Crystal record: NaInGa2S4 (I4/m)

NaInGa2S4 was built from InGaS2 (I4/mcm) by replacing 50% of the In by Na in an ordered pattern.

r2SCAN: meta-GGA DFT (our DFT code), gave the structure
HSE06: hybrid DFT (our DFT code), relaxed for itself
PBEsol: plane-wave DFT (our DFT code), relaxed for itself
PET-OMat-S: machine-learned potential, relaxed for itself

Computing times, on virtual CPUs of a shared AMD EPYC server
Method | k-points | One run
r2SCAN (our DFT code) | 8×8×8 | 1.7 min on 1 CPU
PBEsol (our DFT code) | 8×8×8 | 58 s on 1 CPU
MS1 (VASP) | 8×8×8 | not given
r2SCAN+rVV10 (VASP) | 8×8×8 | not given
HSE06 (our DFT code) | 8×8×8 | 2.1 min on 12 CPUs
HISS (our DFT code) | 8×8×8 | 2.4 min on 12 CPUs
PET-OMat-S | n/a | under 1 s on 1 CPU
One run is the wall time to compute the 8-atom cell from scratch, at fixed geometry with those k-points, plus any analysis of its bands, orbitals and charges, which differs between methods.

A machine-learned potential finds that this structure, once disturbed, distorts and gains at least 41 meV per atom. The formation energy's elemental references include the S8 molecule.

The crystal is tetragonal (I4/m). Its primitive cell in POSCAR format:
NaInGa2S4
1.0
-3.9117 3.9117 3.096
3.9117 -3.9117 3.096
3.9117 3.9117 -3.096
S Ga Na In
4 2 1 1
Direct
0.1675 0.6395 0.807
0.8325 0.3605 0.193
0.6395 0.8325 0.472
0.3605 0.1675 0.528
0.25 0.75 0.5
0.75 0.25 0.5
0.5 0.5 0
0 0 0

Ga has 4 S at 2.30 Å.

Property | r2SCAN | HSE06 | PBEsol | PET-OMat-S
Band gap (eV) | 1.43 | 2.03 | 1.01 | n/a
Formation energy (eV/atom) | −0.825 | −0.768 | −0.676 | −0.679
Volume per atom (Å³) | 23.69 | 24.09 | 23.08 | 24.62
Bulk modulus (GPa) | n/a | 31 | n/a | 28
Harmonic-mean electron mass (m_e) | 0.495 | 0.515 | 0.434 | n/a
Harmonic-mean hole mass (m_e) | 1.68 | 1.68 | 1.61 | n/a
Shear modulus (GPa) | n/a | 10 | n/a | 10

In r2SCAN the gap is direct; the valence edge is mainly S p and In s; the conduction edge is mainly In p and Ga s.

At 0 K, r2SCAN finds it unstable, with imaginary vibration at the zone centre (down to 52i cm⁻¹).